Relaxed structures: TaW2MoP4

In TaW2MoP4, every P atom was replaced by N or As. Each began in the structure of TaW2MoP4, and the atoms and the lattice relaxed within its symmetry.

TaW2MoP4 (Pmm2), relaxed in r2SCAN (our DFT code):
{"group": "Pmm2", "cell": {"a": 3.248, "b": 6.443, "c": 5.641}, "sites": [["Mo", "1c", 0.5, 0, 0.4979], ["P", "2g", 0, 0.2456, 0.6693], ["P", "2h", 0.5, 0.2482, 0.1641], ["Ta", "1d", 0.5, 0.5, 0.5], ["W", "1a", 0, 0, 0.0021], ["W", "1b", 0, 0.5, 0.9998]]}

TaW2MoP4 (Pmm2), relaxed in PBEsol (our DFT code):
{"group": "Pmm2", "cell": {"a": 3.222, "b": 6.437, "c": 5.595}, "sites": [["Mo", "1c", 0.5, 0, 0.498], ["P", "2g", 0, 0.2454, 0.6687], ["P", "2h", 0.5, 0.2483, 0.1648], ["Ta", "1d", 0.5, 0.5, 0.5005], ["W", "1a", 0, 0, 0.002], ["W", "1b", 0, 0.5, 0.9993]]}

TaW2MoP4 (Pmm2), relaxed in optB88-vdW (VASP):
{"group": "Pmm2", "cell": {"a": 3.27, "b": 6.497, "c": 5.676}, "sites": [["Mo", "1c", 0.5, 0, 0.4981], ["P", "2g", 0, 0.2458, 0.6689], ["P", "2h", 0.5, 0.2482, 0.1645], ["Ta", "1d", 0.5, 0.5, 0.5003], ["W", "1a", 0, 0, 0.002], ["W", "1b", 0, 0.5, 0.9995]]}

TaW2MoP4 (Pmm2), relaxed in vdW-DF2 (VASP):
{"group": "Pmm2", "cell": {"a": 3.349, "b": 6.586, "c": 5.812}, "sites": [["Mo", "1c", 0.5, 0, 0.4982], ["P", "2g", 0, 0.2467, 0.6692], ["P", "2h", 0.5, 0.2481, 0.1642], ["Ta", "1d", 0.5, 0.5, 0.4999], ["W", "1a", 0, 0, 0.0019], ["W", "1b", 0, 0.5, 0.9998]]}

TaW2MoP4 (Pmm2), relaxed in SCAN (VASP):
{"group": "Pmm2", "cell": {"a": 3.229, "b": 6.426, "c": 5.606}, "sites": [["Mo", "1c", 0.5, 0, 0.4989], ["P", "2g", 0, 0.2466, 0.6697], ["P", "2h", 0.5, 0.2483, 0.1637], ["Ta", "1d", 0.5, 0.5, 0.4994], ["W", "1a", 0, 0, 0.0017], ["W", "1b", 0, 0.5, 0.9999]]}

TaW2MoN4 (Pmm2), relaxed in r2SCAN (our DFT code):
{"group": "Pmm2", "cell": {"a": 2.881, "b": 5.739, "c": 4.992}, "sites": [["Mo", "1c", 0.5, 0, 0.4894], ["N", "2g", 0, 0.2544, 0.6719], ["N", "2h", 0.5, 0.253, 0.1618], ["Ta", "1d", 0.5, 0.5, 0.5008], ["W", "1a", 0, 0, 0.0091], ["W", "1b", 0, 0.5, 0.9999]]}

TaW2MoN4 (Pmm2), relaxed in PBEsol (our DFT code):
{"group": "Pmm2", "cell": {"a": 2.869, "b": 5.707, "c": 4.968}, "sites": [["Mo", "1c", 0.5, 0, 0.4949], ["N", "2g", 0, 0.2533, 0.6712], ["N", "2h", 0.5, 0.2501, 0.1626], ["Ta", "1d", 0.5, 0.5, 0.5006], ["W", "1a", 0, 0, 0.0047], ["W", "1b", 0, 0.5, 0.9988]]}

TaW2MoN4 (Pmm2), relaxed in vdW-DF2 (VASP):
{"group": "Pmm2", "cell": {"a": 2.96, "b": 5.903, "c": 5.127}, "sites": [["Mo", "1c", 0.5, 0, 0.4879], ["N", "2g", 0, 0.2566, 0.6715], ["N", "2h", 0.5, 0.2543, 0.1624], ["Ta", "1d", 0.5, 0.5, 0.5012], ["W", "1a", 0, 0, 0.01], ["W", "1b", 0, 0.5, 0.9998]]}

TaW2MoN4 (Pmm2), relaxed in SCAN (VASP):
{"group": "Pmm2", "cell": {"a": 2.869, "b": 5.73, "c": 4.971}, "sites": [["Mo", "1c", 0.5, 0, 0.4892], ["N", "2g", 0, 0.2538, 0.6719], ["N", "2h", 0.5, 0.2527, 0.1619], ["Ta", "1d", 0.5, 0.5, 0.5007], ["W", "1a", 0, 0, 0.009], ["W", "1b", 0, 0.5, 0.0001]]}

TaW2MoAs4 (Pmm2), relaxed in PBEsol (our DFT code):
{"group": "Pmm2", "cell": {"a": 3.324, "b": 6.735, "c": 5.771}, "sites": [["As", "2g", 0, 0.2457, 0.6681], ["As", "2h", 0.5, 0.2488, 0.1654], ["Mo", "1c", 0.5, 0, 0.4978], ["Ta", "1d", 0.5, 0.5, 0.5012], ["W", "1a", 0, 0, 0.0022], ["W", "1b", 0, 0.5, 0.9985]]}

TaW2MoAs4 (Pmm2), relaxed in optB88-vdW (VASP):
{"group": "Pmm2", "cell": {"a": 3.379, "b": 6.809, "c": 5.866}, "sites": [["As", "2g", 0, 0.246, 0.6683], ["As", "2h", 0.5, 0.2488, 0.1652], ["Mo", "1c", 0.5, 0, 0.4977], ["Ta", "1d", 0.5, 0.5, 0.501], ["W", "1a", 0, 0, 0.0022], ["W", "1b", 0, 0.5, 0.9986]]}

TaW2MoAs4 (Pmm2), relaxed in vdW-DF2 (VASP):
{"group": "Pmm2", "cell": {"a": 3.481, "b": 6.928, "c": 6.042}, "sites": [["As", "2g", 0, 0.2469, 0.6686], ["As", "2h", 0.5, 0.2487, 0.165], ["Mo", "1c", 0.5, 0, 0.4979], ["Ta", "1d", 0.5, 0.5, 0.5007], ["W", "1a", 0, 0, 0.0021], ["W", "1b", 0, 0.5, 0.9988]]}

TaW2MoAs4 (Pmm2), relaxed in SCAN (VASP):
{"group": "Pmm2", "cell": {"a": 3.32, "b": 6.707, "c": 5.771}, "sites": [["As", "2g", 0, 0.2463, 0.6692], ["As", "2h", 0.5, 0.2489, 0.1645], ["Mo", "1c", 0.5, 0, 0.4976], ["Ta", "1d", 0.5, 0.5, 0.5003], ["W", "1a", 0, 0, 0.0022], ["W", "1b", 0, 0.5, 0.9991]]}

TaW2MoAs4 (Pmm2), held on the lattice of TaW2MoP4, relaxed in r2SCAN (our DFT code):
{"group": "Pmm2", "cell": {"a": 3.248, "b": 6.443, "c": 5.641}, "sites": [["As", "2g", 0, 0.2457, 0.6681], ["As", "2h", 0.5, 0.249, 0.1655], ["Mo", "1c", 0.5, 0, 0.4976], ["Ta", "1d", 0.5, 0.5, 0.5011], ["W", "1a", 0, 0, 0.0022], ["W", "1b", 0, 0.5, 0.9986]]}

TaW2MoAs4 (Pmm2), held on the lattice of TaW2MoP4, relaxed in PBEsol (our DFT code):
{"group": "Pmm2", "cell": {"a": 3.222, "b": 6.437, "c": 5.595}, "sites": [["As", "2g", 0, 0.2455, 0.6675], ["As", "2h", 0.5, 0.2492, 0.1661], ["Mo", "1c", 0.5, 0, 0.4977], ["Ta", "1d", 0.5, 0.5, 0.5016], ["W", "1a", 0, 0, 0.0022], ["W", "1b", 0, 0.5, 0.9981]]}

TaW2MoAs4 (Pmm2), held on the lattice of TaW2MoP4, relaxed in vdW-DF2 (VASP):
{"group": "Pmm2", "cell": {"a": 3.349, "b": 6.586, "c": 5.812}, "sites": [["As", "2g", 0, 0.246, 0.6678], ["As", "2h", 0.5, 0.2491, 0.1657], ["Mo", "1c", 0.5, 0, 0.4977], ["Ta", "1d", 0.5, 0.5, 0.5013], ["W", "1a", 0, 0, 0.0022], ["W", "1b", 0, 0.5, 0.9983]]}

TaW2MoAs4 (Pmm2), held on the lattice of TaW2MoP4, relaxed in SCAN (VASP):
{"group": "Pmm2", "cell": {"a": 3.229, "b": 6.426, "c": 5.606}, "sites": [["As", "2g", 0, 0.2464, 0.6683], ["As", "2h", 0.5, 0.249, 0.1652], ["Mo", "1c", 0.5, 0, 0.4986], ["Ta", "1d", 0.5, 0.5, 0.5007], ["W", "1a", 0, 0, 0.0017], ["W", "1b", 0, 0.5, 0.9987]]}
